Relaxed structures: Ta4Co3Ir3Al6

The Ir and Co atoms of Ta4Co3Ir3Al6 were arranged in different patterns on the sites that they share. All patterns used one cell of 16 atoms with 6 of these sites, and the atoms and the lattice relaxed.

Ta4Co3Ir3Al6 (Fmm2), Fmm2 order with 75% unlike pairs, spin-polarized, relaxed in r2SCAN (VASP):
{"group": "Fmm2", "cell": {"a": 7.719, "b": 7.746, "c": 15.626}, "sites": [["Al", "4a", 0, 0, 0.3721], ["Al", "4a", 0, 0, 0.8705], ["Al", "8b", 0.25, 0.25, 0.1293], ["Al", "8c", 0, 0.248, 0.4994], ["Co", "4a", 0, 0, 0.123], ["Co", "8c", 0, 0.246, 0.7492], ["Ir", "4a", 0, 0, 0.6197], ["Ir", "8b", 0.25, 0.25, 0.3776], ["Ta", "8d", 0.2422, 0, 0.0029], ["Ta", "8d", 0.2448, 0, 0.249]]}

Ta4Co3Ir3Al6 (Fmm2), Fmm2 order with 75% unlike pairs, spin-polarized, relaxed in PBEsol (VASP):
{"group": "Fmm2", "cell": {"a": 7.604, "b": 7.674, "c": 15.585}, "sites": [["Al", "4a", 0, 0, 0.3734], ["Al", "4a", 0, 0, 0.8674], ["Al", "8b", 0.25, 0.25, 0.1301], ["Al", "8c", 0, 0.2495, 0.5007], ["Co", "4a", 0, 0, 0.122], ["Co", "8c", 0, 0.2493, 0.7485], ["Ir", "4a", 0, 0, 0.6236], ["Ir", "8b", 0.25, 0.25, 0.3761], ["Ta", "8d", 0.2386, 0, 0.2479], ["Ta", "8d", 0.2449, 0, 0.0034]]}

Ta4Co3Ir3Al6 (Fmm2), Fmm2 order with 50% unlike pairs, spin-polarized, relaxed in r2SCAN (VASP):
{"group": "Fmm2", "cell": {"a": 7.625, "b": 7.729, "c": 15.807}, "sites": [["Al", "4a", 0, 0, 0.2419], ["Al", "4a", 0, 0, 0.7462], ["Al", "8c", 0, 0.2471, 0.6175], ["Al", "8d", 0.2438, 0, 0.3735], ["Co", "4a", 0, 0, 0.4947], ["Co", "8c", 0, 0.2497, 0.3653], ["Ir", "4a", 0, 0, 0.9934], ["Ir", "8d", 0.247, 0, 0.623], ["Ta", "8b", 0.25, 0.25, 0.2504], ["Ta", "8b", 0.25, 0.25, 0.4915]]}

Ta4Co3Ir3Al6 (Fmm2), Fmm2 order with 50% unlike pairs, spin-polarized, relaxed in PBEsol (VASP):
{"group": "Fmm2", "cell": {"a": 7.609, "b": 7.694, "c": 15.539}, "sites": [["Al", "4a", 0, 0, 0.2425], ["Al", "4a", 0, 0, 0.7517], ["Al", "8c", 0, 0.2433, 0.6166], ["Al", "8d", 0.2345, 0, 0.3741], ["Co", "4a", 0, 0, 0.4937], ["Co", "8c", 0, 0.2497, 0.8645], ["Ir", "4a", 0, 0, 0.9904], ["Ir", "8d", 0.248, 0, 0.623], ["Ta", "8b", 0.25, 0.25, 0.2511], ["Ta", "8b", 0.25, 0.25, 0.4909]]}

Ta4Co3Ir3Al6 (C2), spin-polarized, relaxed in PBEsol (VASP):
{"group": "C2", "cell": {"a": 16.39, "b": 5.427, "c": 5.434, "beta": 109.24}, "sites": [["Al", "4c", 0.1187, 0.7447, 0.3598], ["Al", "4c", 0.1232, 0.2652, 0.8844], ["Al", "4c", 0.246, 0.006, 0.7456], ["Co", "2a", 0, 0.5046, 0], ["Co", "4c", 0.1296, 0.2556, 0.3796], ["Ir", "2b", 0, 0.0043, 0.5], ["Ir", "4c", 0.1296, 0.753, 0.8823], ["Ta", "2a", 0, 0.0234, 0], ["Ta", "2b", 0, 0.489, 0.5], ["Ta", "4c", 0.2499, 0.0055, 0.2597]]}
